Relaxed structures: HfZrCS

One point defect at a time was put into HfZrCS: C vacancy; S vacancy; Zr-on-Hf antisite. The perfect cell has 28 atoms. Its lattice was held, and the atoms relaxed.

HfZrCS (R3m), relaxed in r2SCAN:
{"group": "R3m", "cell": {"a": 3.388, "c": 18.326}, "sites": [["C", "3a", 0, 0, 0.6055], ["Hf", "3a", 0, 0, 0.9996], ["S", "3a", 0, 0, 0.4313], ["Zr", "3a", 0, 0, 0.1983]]}

A neutral C vacancy in HfZrCS (R3m), 28-atom cell, relaxed in r2SCAN:
{"group": "R3", "cell": {"a": 8.963, "c": 18.326}, "sites": [["C", "9b", 0.0454, 0.8089, 0.7754], ["C", "9b", 0.1437, 0.4311, 0.1085], ["Hf", "3a", 0, 0, 0.7147], ["Hf", "9b", 0.0453, 0.8076, 0.381], ["Hf", "9b", 0.1408, 0.4261, 0.714], ["S", "3a", 0, 0, 0.2792], ["S", "9b", 0.0454, 0.8108, 0.9498], ["S", "9b", 0.1419, 0.4283, 0.2837], ["Zr", "3a", 0, 0, 0.5161], ["Zr", "9b", 0.049, 0.8051, 0.1841], ["Zr", "9b", 0.1415, 0.4286, 0.5157]]}

A neutral C vacancy in HfZrCS (R3m), 28-atom cell, relaxed in PBEsol:
{"group": "R3", "cell": {"a": 8.867, "c": 18.18}, "sites": [["C", "9b", 0.0466, 0.2367, 0.4141], ["C", "9b", 0.142, 0.7131, 0.7473], ["Hf", "3a", 0, 0, 0.1431], ["Hf", "9b", 0.048, 0.2409, 0.8111], ["Hf", "9b", 0.1414, 0.7125, 0.1436], ["S", "3a", 0, 0, 0.5783], ["S", "9b", 0.0469, 0.2382, 0.2405], ["S", "9b", 0.1442, 0.7123, 0.5746], ["Zr", "3a", 0, 0, 0.3409], ["Zr", "9b", 0.0463, 0.2379, 0.0079], ["Zr", "9b", 0.1387, 0.7158, 0.3391]]}

A neutral S vacancy in HfZrCS (R3m), 28-atom cell, relaxed in r2SCAN:
{"group": "R3", "cell": {"a": 8.963, "c": 18.326}, "sites": [["C", "3a", 0, 0, 0.1111], ["C", "9b", 0.0455, 0.8072, 0.7749], ["C", "9b", 0.143, 0.4285, 0.1086], ["Hf", "3a", 0, 0, 0.7142], ["Hf", "9b", 0.0475, 0.8097, 0.3816], ["Hf", "9b", 0.1437, 0.4295, 0.7145], ["S", "9b", 0.0506, 0.8085, 0.9498], ["S", "9b", 0.1412, 0.4243, 0.2829], ["Zr", "3a", 0, 0, 0.5162], ["Zr", "9b", 0.0475, 0.8111, 0.1823], ["Zr", "9b", 0.1428, 0.4297, 0.5163]]}

A neutral S vacancy in HfZrCS (R3m), 28-atom cell, relaxed in PBEsol:
{"group": "R3", "cell": {"a": 8.867, "c": 18.18}, "sites": [["C", "3a", 0, 0, 0.7447], ["C", "9b", 0.0479, 0.2381, 0.4141], ["C", "9b", 0.1404, 0.7121, 0.7477], ["Hf", "3a", 0, 0, 0.1439], ["Hf", "9b", 0.0475, 0.2371, 0.8101], ["Hf", "9b", 0.1428, 0.7142, 0.143], ["S", "9b", 0.05, 0.2421, 0.2414], ["S", "9b", 0.1419, 0.7169, 0.5745], ["Zr", "3a", 0, 0, 0.3408], ["Zr", "9b", 0.0465, 0.2369, 0.0074], ["Zr", "9b", 0.1441, 0.7142, 0.3414]]}

A neutral Zr-on-Hf antisite in HfZrCS (R3m), 28-atom cell, relaxed in r2SCAN:
{"group": "R3", "cell": {"a": 8.963, "c": 18.326}, "sites": [["C", "3a", 0, 0, 0.3945], ["C", "9b", 0.048, 0.8077, 0.0619], ["C", "9b", 0.1427, 0.4285, 0.3945], ["Hf", "9b", 0.0475, 0.8095, 0.6671], ["Hf", "9b", 0.143, 0.4286, 0.0003], ["S", "3a", 0, 0, 0.5688], ["S", "9b", 0.0473, 0.8093, 0.2354], ["S", "9b", 0.1416, 0.4271, 0.568], ["Zr", "3a", 0, 0, 0.8018], ["Zr", "3a", 0, 0, 0.9997], ["Zr", "9b", 0.048, 0.8101, 0.4684], ["Zr", "9b", 0.143, 0.4289, 0.8016]]}

A neutral Zr-on-Hf antisite in HfZrCS (R3m), 28-atom cell, relaxed in PBEsol:
{"group": "R3", "cell": {"a": 8.867, "c": 18.18}, "sites": [["C", "3a", 0, 0, 0.6043], ["C", "9b", 0.0475, 0.2382, 0.2711], ["C", "9b", 0.1413, 0.7146, 0.6038], ["Hf", "9b", 0.0477, 0.2381, 0.6671], ["Hf", "9b", 0.1428, 0.7142, 0.0004], ["S", "3a", 0, 0, 0.4317], ["S", "9b", 0.0478, 0.2394, 0.099], ["S", "9b", 0.1427, 0.7141, 0.4318], ["Zr", "3a", 0, 0, 0.0011], ["Zr", "3a", 0, 0, 0.1981], ["Zr", "9b", 0.0474, 0.2378, 0.8649], ["Zr", "9b", 0.1434, 0.7147, 0.1981]]}
